Relaxed structures: CdHg2ZnTeS3

Shear strain was applied to CdHg2ZnTeS3 between [010] and [001]. The strain is the decrease of the right angle between them, in hundredths of a radian. Indices refer to the conventional cell of the ordered crystal (Amm2). Only the atoms relaxed in the strained cells.

CdHg2ZnTeS3 (Amm2), relaxed in GAM (VASP):
{"group": "Amm2", "cell": {"a": 4.338, "b": 8.577, "c": 12.245}, "sites": [["Cd", "2a", 0, 0, 0.752], ["Hg", "4e", 0.5, 0.24, 0.0065], ["S", "2b", 0.5, 0, 0.8705], ["S", "4d", 0, 0.2374, 0.1335], ["Te", "2b", 0.5, 0, 0.364], ["Zn", "2a", 0, 0, 0.2334]]}

CdHg2ZnTeS3 (Amm2), relaxed in r2SCAN+D3(BJ) (our DFT code):
{"group": "Amm2", "cell": {"a": 4.207, "b": 8.32, "c": 11.851}, "sites": [["Cd", "2a", 0, 0, 0.7518], ["Hg", "4e", 0.5, 0.2399, 0.0077], ["S", "2b", 0.5, 0, 0.8715], ["S", "4d", 0, 0.2393, 0.1325], ["Te", "2b", 0.5, 0, 0.363], ["Zn", "2a", 0, 0, 0.2333]]}

CdHg2ZnTeS3 (Amm2), relaxed in LDA (CP2K):
{"group": "Amm2", "cell": {"a": 4.163, "b": 8.245, "c": 11.742}, "sites": [["Cd", "2a", 0, 0, 0.7513], ["Hg", "4e", 0.5, 0.2386, 0.008], ["S", "2b", 0.5, 0, 0.8722], ["S", "4d", 0, 0.2388, 0.1319], ["Te", "2b", 0.5, 0, 0.3632], ["Zn", "2a", 0, 0, 0.2334]]}

CdHg2ZnTeS3 (Amm2), +2.25% shear strain between [010] and [001], relaxed in r2SCAN (our DFT code):
{"group": "Pm", "cell": {"a": 7.204, "b": 4.23, "c": 7.358, "beta": 109.87}, "sites": [["Cd", "1a", 0.7544, 0, 0.2504], ["Hg", "1b", 0.2504, 0.5, 0.2336], ["Hg", "1b", 0.7688, 0.5, 0.7554], ["S", "1a", 0.3706, 0, 0.1042], ["S", "1a", 0.8911, 0, 0.6275], ["S", "1b", 0.8704, 0.5, 0.1274], ["Te", "1b", 0.3605, 0.5, 0.6344], ["Zn", "1a", 0.2338, 0, 0.7672]]}

CdHg2ZnTeS3 (Amm2), +2.25% shear strain between [010] and [001], relaxed in PBEsol (our DFT code):
{"group": "Pm", "cell": {"a": 7.147, "b": 4.189, "c": 7.3, "beta": 109.9}, "sites": [["Cd", "1a", 0.7548, 0, 0.2506], ["Hg", "1b", 0.2496, 0.5, 0.2325], ["Hg", "1b", 0.7692, 0.5, 0.7553], ["S", "1a", 0.3716, 0, 0.1058], ["S", "1a", 0.8902, 0, 0.6271], ["S", "1b", 0.8706, 0.5, 0.1267], ["Te", "1b", 0.3603, 0.5, 0.634], ["Zn", "1a", 0.2338, 0, 0.768]]}

CdHg2ZnTeS3 (Amm2), +2.25% shear strain between [010] and [001], relaxed in GAM (VASP):
{"group": "Pm", "cell": {"a": 7.396, "b": 4.338, "c": 7.555, "beta": 109.98}, "sites": [["Cd", "1a", 0.7535, 0, 0.2497], ["Hg", "1b", 0.2478, 0.5, 0.2341], ["Hg", "1b", 0.7674, 0.5, 0.7549], ["S", "1a", 0.3702, 0, 0.1027], ["S", "1a", 0.8948, 0, 0.6284], ["S", "1b", 0.8694, 0.5, 0.1285], ["Te", "1b", 0.3622, 0.5, 0.6341], ["Zn", "1a", 0.2347, 0, 0.7677]]}

CdHg2ZnTeS3 (Amm2), +2.25% shear strain between [010] and [001], relaxed in r2SCAN+D3(BJ) (our DFT code):
{"group": "Pm", "cell": {"a": 7.163, "b": 4.207, "c": 7.317, "beta": 109.86}, "sites": [["Cd", "1a", 0.7542, 0, 0.2506], ["Hg", "1b", 0.2512, 0.5, 0.2336], ["Hg", "1b", 0.7692, 0.5, 0.7561], ["S", "1a", 0.3707, 0, 0.1039], ["S", "1a", 0.8903, 0, 0.6272], ["S", "1b", 0.8706, 0.5, 0.1278], ["Te", "1b", 0.3604, 0.5, 0.6343], ["Zn", "1a", 0.2334, 0, 0.7666]]}

CdHg2ZnTeS3 (Amm2), +2.25% shear strain between [010] and [001], relaxed in HSE06 (VASP):
{"group": "Pm", "cell": {"a": 7.22, "b": 4.235, "c": 7.375, "beta": 109.79}, "sites": [["Cd", "1a", 0.7549, 0, 0.2499], ["Hg", "1b", 0.2494, 0.5, 0.234], ["Hg", "1b", 0.7678, 0.5, 0.7546], ["S", "1a", 0.3711, 0, 0.1068], ["S", "1a", 0.89, 0, 0.6275], ["S", "1b", 0.8712, 0.5, 0.1257], ["Te", "1b", 0.3614, 0.5, 0.6335], ["Zn", "1a", 0.2343, 0, 0.768]]}

CdHg2ZnTeS3 (Amm2), +2.25% shear strain between [010] and [001], relaxed in LDA (CP2K):
{"group": "Pm", "cell": {"a": 7.098, "b": 4.163, "c": 7.25, "beta": 109.85}, "sites": [["Cd", "1a", 0.754, 0, 0.2514], ["Hg", "1b", 0.249, 0.5, 0.2313], ["Hg", "1b", 0.7704, 0.5, 0.7559], ["S", "1a", 0.37, 0, 0.1048], ["S", "1a", 0.8911, 0, 0.6287], ["S", "1b", 0.8707, 0.5, 0.1265], ["Te", "1b", 0.3604, 0.5, 0.6339], ["Zn", "1a", 0.2344, 0, 0.7674]]}

CdHg2ZnTeS3 (Amm2), +4.5% shear strain between [010] and [001], relaxed in r2SCAN (our DFT code):
{"group": "Pm", "cell": {"a": 7.127, "b": 4.23, "c": 7.435, "beta": 109.88}, "sites": [["Cd", "1a", 0.7567, 0, 0.2529], ["Hg", "1b", 0.2535, 0.5, 0.2345], ["Hg", "1b", 0.7702, 0.5, 0.7588], ["S", "1a", 0.3696, 0, 0.1016], ["S", "1a", 0.8885, 0, 0.6267], ["S", "1b", 0.8693, 0.5, 0.1267], ["Te", "1b", 0.358, 0.5, 0.6317], ["Zn", "1a", 0.2342, 0, 0.7671]]}

CdHg2ZnTeS3 (Amm2), +4.5% shear strain between [010] and [001], relaxed in PBEsol (our DFT code):
{"group": "Pm", "cell": {"a": 7.071, "b": 4.189, "c": 7.376, "beta": 109.91}, "sites": [["Cd", "1a", 0.7577, 0, 0.2535], ["Hg", "1b", 0.2519, 0.5, 0.2329], ["Hg", "1b", 0.77, 0.5, 0.7578], ["S", "1a", 0.371, 0, 0.1038], ["S", "1a", 0.8881, 0, 0.6266], ["S", "1b", 0.869, 0.5, 0.1255], ["Te", "1b", 0.3574, 0.5, 0.631], ["Zn", "1a", 0.2349, 0, 0.7688]]}

CdHg2ZnTeS3 (Amm2), +4.5% shear strain between [010] and [001], relaxed in GAM (VASP):
{"group": "Pm", "cell": {"a": 7.318, "b": 4.338, "c": 7.634, "beta": 110.0}, "sites": [["Cd", "1a", 0.7558, 0, 0.2516], ["Hg", "1b", 0.2492, 0.5, 0.2344], ["Hg", "1b", 0.7677, 0.5, 0.7561], ["S", "1a", 0.3698, 0, 0.1015], ["S", "1a", 0.8935, 0, 0.6279], ["S", "1b", 0.8683, 0.5, 0.1275], ["Te", "1b", 0.3599, 0.5, 0.6321], ["Zn", "1a", 0.2359, 0, 0.7689]]}

CdHg2ZnTeS3 (Amm2), +4.5% shear strain between [010] and [001], relaxed in r2SCAN+D3(BJ) (our DFT code):
{"group": "Pm", "cell": {"a": 7.087, "b": 4.207, "c": 7.393, "beta": 109.88}, "sites": [["Cd", "1a", 0.7565, 0, 0.2532], ["Hg", "1b", 0.2547, 0.5, 0.2347], ["Hg", "1b", 0.7708, 0.5, 0.7599], ["S", "1a", 0.3695, 0, 0.101], ["S", "1a", 0.8874, 0, 0.6262], ["S", "1b", 0.8697, 0.5, 0.1272], ["Te", "1b", 0.3578, 0.5, 0.6315], ["Zn", "1a", 0.2336, 0, 0.7664]]}

CdHg2ZnTeS3 (Amm2), +4.5% shear strain between [010] and [001], relaxed in HSE06 (VASP):
{"group": "Pm", "cell": {"a": 7.143, "b": 4.235, "c": 7.452, "beta": 109.8}, "sites": [["Cd", "1a", 0.7569, 0, 0.2519], ["Hg", "1b", 0.2519, 0.5, 0.2352], ["Hg", "1b", 0.7693, 0.5, 0.7571], ["S", "1a", 0.3699, 0, 0.1048], ["S", "1a", 0.8879, 0, 0.6265], ["S", "1b", 0.8699, 0.5, 0.1246], ["Te", "1b", 0.3592, 0.5, 0.6313], ["Zn", "1a", 0.2351, 0, 0.7685]]}

CdHg2ZnTeS3 (Amm2), +4.5% shear strain between [010] and [001], relaxed in LDA (CP2K):
{"group": "Pm", "cell": {"a": 7.022, "b": 4.163, "c": 7.326, "beta": 109.86}, "sites": [["Cd", "1a", 0.7567, 0, 0.2542], ["Hg", "1b", 0.2514, 0.5, 0.232], ["Hg", "1b", 0.7715, 0.5, 0.7586], ["S", "1a", 0.3693, 0, 0.1027], ["S", "1a", 0.889, 0, 0.6281], ["S", "1b", 0.8691, 0.5, 0.1253], ["Te", "1b", 0.3576, 0.5, 0.631], ["Zn", "1a", 0.2354, 0, 0.7681]]}

CdHg2ZnTeS3 (Amm2), +6.75% shear strain between [010] and [001], relaxed in r2SCAN (our DFT code):
{"group": "Pm", "cell": {"a": 7.05, "b": 4.23, "c": 7.512, "beta": 109.91}, "sites": [["Cd", "1a", 0.759, 0, 0.2555], ["Hg", "1b", 0.2564, 0.5, 0.2352], ["Hg", "1b", 0.7717, 0.5, 0.7623], ["S", "1a", 0.3685, 0, 0.099], ["S", "1a", 0.8859, 0, 0.626], ["S", "1b", 0.8681, 0.5, 0.1261], ["Te", "1b", 0.3556, 0.5, 0.6288], ["Zn", "1a", 0.2347, 0, 0.767]]}

CdHg2ZnTeS3 (Amm2), +6.75% shear strain between [010] and [001], relaxed in PBEsol (our DFT code):
{"group": "Pm", "cell": {"a": 6.995, "b": 4.189, "c": 7.453, "beta": 109.93}, "sites": [["Cd", "1a", 0.7604, 0, 0.2564], ["Hg", "1b", 0.2543, 0.5, 0.2333], ["Hg", "1b", 0.7711, 0.5, 0.7607], ["S", "1a", 0.3702, 0, 0.1016], ["S", "1a", 0.886, 0, 0.6262], ["S", "1b", 0.8675, 0.5, 0.1246], ["Te", "1b", 0.3546, 0.5, 0.628], ["Zn", "1a", 0.236, 0, 0.7691]]}

CdHg2ZnTeS3 (Amm2), +6.75% shear strain between [010] and [001], relaxed in GAM (VASP):
{"group": "Pm", "cell": {"a": 7.239, "b": 4.338, "c": 7.713, "beta": 110.02}, "sites": [["Cd", "1a", 0.7577, 0, 0.2534], ["Hg", "1b", 0.2501, 0.5, 0.2346], ["Hg", "1b", 0.7686, 0.5, 0.7572], ["S", "1a", 0.3692, 0, 0.1005], ["S", "1a", 0.8924, 0, 0.6274], ["S", "1b", 0.8667, 0.5, 0.1265], ["Te", "1b", 0.3577, 0.5, 0.6302], ["Zn", "1a", 0.2376, 0, 0.7702]]}

CdHg2ZnTeS3 (Amm2), +6.75% shear strain between [010] and [001], relaxed in r2SCAN+D3(BJ) (our DFT code):
{"group": "Pm", "cell": {"a": 7.011, "b": 4.207, "c": 7.47, "beta": 109.9}, "sites": [["Cd", "1a", 0.7589, 0, 0.256], ["Hg", "1b", 0.2581, 0.5, 0.2354], ["Hg", "1b", 0.7724, 0.5, 0.7639], ["S", "1a", 0.3684, 0, 0.0981], ["S", "1a", 0.8844, 0, 0.6256], ["S", "1b", 0.8687, 0.5, 0.1268], ["Te", "1b", 0.3553, 0.5, 0.6284], ["Zn", "1a", 0.2338, 0, 0.766]]}

CdHg2ZnTeS3 (Amm2), +6.75% shear strain between [010] and [001], relaxed in HSE06 (VASP):
{"group": "Pm", "cell": {"a": 7.066, "b": 4.235, "c": 7.53, "beta": 109.83}, "sites": [["Cd", "1a", 0.7591, 0, 0.2543], ["Hg", "1b", 0.2541, 0.5, 0.2358], ["Hg", "1b", 0.7707, 0.5, 0.7598], ["S", "1a", 0.369, 0, 0.1028], ["S", "1a", 0.8859, 0, 0.6259], ["S", "1b", 0.8684, 0.5, 0.1238], ["Te", "1b", 0.3567, 0.5, 0.6286], ["Zn", "1a", 0.2361, 0, 0.7689]]}

CdHg2ZnTeS3 (Amm2), +6.75% shear strain between [010] and [001], relaxed in LDA (CP2K):
{"group": "Pm", "cell": {"a": 6.947, "b": 4.163, "c": 7.402, "beta": 109.89}, "sites": [["Cd", "1a", 0.7593, 0, 0.2569], ["Hg", "1b", 0.254, 0.5, 0.2325], ["Hg", "1b", 0.7727, 0.5, 0.7615], ["S", "1a", 0.3685, 0, 0.1004], ["S", "1a", 0.8866, 0, 0.6276], ["S", "1b", 0.8676, 0.5, 0.1244], ["Te", "1b", 0.3549, 0.5, 0.6281], ["Zn", "1a", 0.2364, 0, 0.7685]]}
